Relaxed structures: Hf2ZrTiO8

In Hf2ZrTiO8, one Ti atom in 4 was replaced by V or Nb. All runs used one cell of 48 atoms, in which the atoms and the lattice relaxed.

Hf2ZrTiO8 (P-42m), relaxed in HSE06:
{"group": "P-42m", "cell": {"a": 5.05, "c": 5.048}, "sites": [["Hf", "2f", 0, 0.5, 0.5], ["O", "4n", 0.2104, 0.2104, 0.7866], ["O", "4n", 0.2934, 0.2934, 0.293], ["Ti", "1a", 0, 0, 0], ["Zr", "1d", 0.5, 0.5, 0]]}

V substituting for Ti in Hf2ZrTiO8 (P-42m), 1 in 4, spin-polarized, relaxed in HSE06:
{"group": "I-42m", "cell": {"a": 10.106, "c": 10.077}, "sites": [["Hf", "16j", 0.0007, 0.2498, 0.7502], ["O", "8i", 0.1013, 0.1013, 0.1096], ["O", "8i", 0.105, 0.105, 0.6075], ["O", "8i", 0.1463, 0.1463, 0.3541], ["O", "8i", 0.1486, 0.1486, 0.8539], ["O", "16j", 0.1039, 0.3947, 0.3922], ["O", "16j", 0.1466, 0.3517, 0.1457], ["Ti", "2b", 0, 0, 0.5], ["Ti", "4c", 0, 0.5, 0], ["V", "2a", 0, 0, 0], ["Zr", "8i", 0.2494, 0.2494, 0.4993]]}

V substituting for Ti in Hf2ZrTiO8 (P-42m), 1 in 4, spin-polarized, relaxed in PBEsol:
{"group": "I-42m", "cell": {"a": 10.073, "c": 10.077}, "sites": [["Hf", "16j", 0.0006, 0.25, 0.75], ["O", "8i", 0.1038, 0.1038, 0.1064], ["O", "8i", 0.1063, 0.1063, 0.6067], ["O", "8i", 0.1456, 0.1456, 0.3529], ["O", "8i", 0.1471, 0.1471, 0.8528], ["O", "16j", 0.1053, 0.3937, 0.3926], ["O", "16j", 0.1457, 0.353, 0.1461], ["Ti", "2b", 0, 0, 0.5], ["Ti", "4c", 0, 0.5, 0], ["V", "2a", 0, 0, 0], ["Zr", "8i", 0.2499, 0.2499, 0.4994]]}

V substituting for Ti in Hf2ZrTiO8 (P-42m), 1 in 4, spin-polarized, relaxed in r2SCAN:
{"group": "I-42m", "cell": {"a": 10.117, "c": 10.104}, "sites": [["Hf", "16j", 0.0006, 0.2498, 0.7502], ["O", "8i", 0.1018, 0.1018, 0.1096], ["O", "8i", 0.1054, 0.1054, 0.6075], ["O", "8i", 0.146, 0.146, 0.3536], ["O", "8i", 0.148, 0.148, 0.8535], ["O", "16j", 0.1044, 0.3943, 0.3922], ["O", "16j", 0.1462, 0.3521, 0.1463], ["Ti", "2b", 0, 0, 0.5], ["Ti", "4c", 0, 0.5, 0], ["V", "2a", 0, 0, 0], ["Zr", "8i", 0.2495, 0.2495, 0.4994]]}

Nb substituting for Ti in Hf2ZrTiO8 (P-42m), 1 in 4, spin-polarized, relaxed in HSE06:
{"group": "I-42m", "cell": {"a": 10.128, "c": 10.098}, "sites": [["Hf", "16j", 0.0026, 0.2495, 0.2505], ["Nb", "2a", 0, 0, 0], ["O", "8i", 0.1029, 0.1029, 0.6115], ["O", "8i", 0.1079, 0.1079, 0.1206], ["O", "8i", 0.142, 0.142, 0.8621], ["O", "8i", 0.1487, 0.1487, 0.3597], ["O", "16j", 0.1035, 0.3941, 0.8929], ["O", "16j", 0.1457, 0.3514, 0.6474], ["Ti", "2b", 0, 0, 0.5], ["Ti", "4c", 0, 0.5, 0], ["Zr", "8i", 0.2494, 0.2494, 0.0027]]}

Nb substituting for Ti in Hf2ZrTiO8 (P-42m), 1 in 4, spin-polarized, relaxed in PBEsol:
{"group": "I-42m", "cell": {"a": 10.1, "c": 10.081}, "sites": [["Hf", "16j", 0.001, 0.2498, 0.2511], ["Nb", "2a", 0, 0, 0], ["O", "8i", 0.1049, 0.1049, 0.6126], ["O", "8i", 0.1074, 0.1074, 0.119], ["O", "8i", 0.1424, 0.1424, 0.8618], ["O", "8i", 0.1468, 0.1468, 0.359], ["O", "16j", 0.1053, 0.394, 0.8921], ["O", "16j", 0.146, 0.3532, 0.6468], ["Ti", "2b", 0, 0, 0.5], ["Ti", "4c", 0, 0.5, 0], ["Zr", "8i", 0.2495, 0.2495, 0.5022]]}

Nb substituting for Ti in Hf2ZrTiO8 (P-42m), 1 in 4, spin-polarized, relaxed in r2SCAN:
{"group": "I-42m", "cell": {"a": 10.141, "c": 10.122}, "sites": [["Hf", "16j", 0.0025, 0.2496, 0.2505], ["Nb", "2a", 0, 0, 0], ["O", "8i", 0.1034, 0.1034, 0.6116], ["O", "8i", 0.108, 0.108, 0.1206], ["O", "8i", 0.1423, 0.1423, 0.8611], ["O", "8i", 0.1482, 0.1482, 0.3592], ["O", "16j", 0.104, 0.3938, 0.8927], ["O", "16j", 0.1455, 0.3519, 0.6477], ["Ti", "2b", 0, 0, 0.5], ["Ti", "4c", 0, 0.5, 0], ["Zr", "8i", 0.2497, 0.2497, 0.0025]]}
